Relaxed structures: CrCoF6

In CrCoF6, every Cr atom was replaced by Mn, Fe or Ga. Each began in the structure of CrCoF6, and the atoms and the lattice relaxed within its symmetry.

MnCoF6 (R-3), spin-polarized, relaxed in r2SCAN:
{"group": "R-3", "cell": {"a": 4.909, "c": 13.221}, "sites": [["Co", "3a", 0, 0, 0], ["F", "18f", 0.0171, 0.3763, 0.2462], ["Mn", "3b", 0, 0, 0.5]]}

MnCoF6 (R-3), spin-polarized, relaxed in PBEsol:
{"group": "R-3", "cell": {"a": 4.926, "c": 13.175}, "sites": [["Co", "3a", 0, 0, 0], ["F", "18f", 0.0119, 0.6324, 0.2467], ["Mn", "3b", 0, 0, 0.5]]}

MnCoF6 (R-3), spin-polarized, relaxed in r2SCAN+rVV10:
{"group": "R-3", "cell": {"a": 4.827, "c": 13.217}, "sites": [["Co", "3a", 0, 0, 0], ["F", "18f", 0.0156, 0.3161, 0.5796], ["Mn", "3b", 0, 0, 0.5]]}

FeCoF6 (R-3), spin-polarized, relaxed in PBEsol:
{"group": "R-3", "cell": {"a": 5.123, "c": 13.206}, "sites": [["Co", "3a", 0, 0, 0], ["F", "18f", 0.0009, 0.402, 0.2501], ["Fe", "3b", 0, 0, 0.5]]}

FeCoF6 (R-3), spin-polarized, relaxed in r2SCAN+rVV10:
{"group": "R-3", "cell": {"a": 4.98, "c": 13.167}, "sites": [["Co", "3a", 0, 0, 0], ["F", "18f", 0.0012, 0.6252, 0.2511], ["Fe", "3b", 0, 0, 0.5]]}

GaCoF6 (R-3), spin-polarized, relaxed in r2SCAN:
{"group": "R-3", "cell": {"a": 4.945, "c": 13.197}, "sites": [["Co", "3a", 0, 0, 0], ["F", "18f", 0.0022, 0.3784, 0.2495], ["Ga", "3b", 0, 0, 0.5]]}

GaCoF6 (R-3), spin-polarized, relaxed in r2SCAN+rVV10:
{"group": "R-3", "cell": {"a": 4.853, "c": 13.211}, "sites": [["Co", "3a", 0, 0, 0], ["F", "18f", 0.0022, 0.3658, 0.2495], ["Ga", "3b", 0, 0, 0.5]]}

GaCoF6 (R-3), held on the lattice of CrCoF6, spin-polarized, relaxed in r2SCAN:
{"group": "R-3", "cell": {"a": 4.928, "c": 13.232}, "sites": [["Co", "3a", 0, 0, 0], ["F", "18f", 0.0022, 0.6256, 0.2495], ["Ga", "3b", 0, 0, 0.5]]}

GaCoF6 (R-3), held on the lattice of CrCoF6, spin-polarized, relaxed in PBEsol:
{"group": "R-3", "cell": {"a": 4.948, "c": 13.185}, "sites": [["Co", "3a", 0, 0, 0], ["F", "18f", 0.0012, 0.6259, 0.2495], ["Ga", "3b", 0, 0, 0.5]]}

GaCoF6 (R-3), held on the lattice of CrCoF6, spin-polarized, relaxed in r2SCAN+rVV10:
{"group": "R-3", "cell": {"a": 4.839, "c": 13.242}, "sites": [["Co", "3a", 0, 0, 0], ["F", "18f", 0.0022, 0.6376, 0.2494], ["Ga", "3b", 0, 0, 0.5]]}
